Relaxed structures: Fe3Pt

Films of Fe3Pt with (111) faces were cut to different thicknesses. Each has the bulk's composition, and bare surfaces. The in-plane lattice was held at the bulk's, and all atoms relaxed.

Fe3Pt (Pm-3m), spin-polarized, relaxed in PBEsol (VASP):
{"group": "Pm-3m", "cell": {"a": 3.667}, "sites": [["Fe", "3c", 0, 0.5, 0.5], ["Pt", "1a", 0, 0, 0]]}
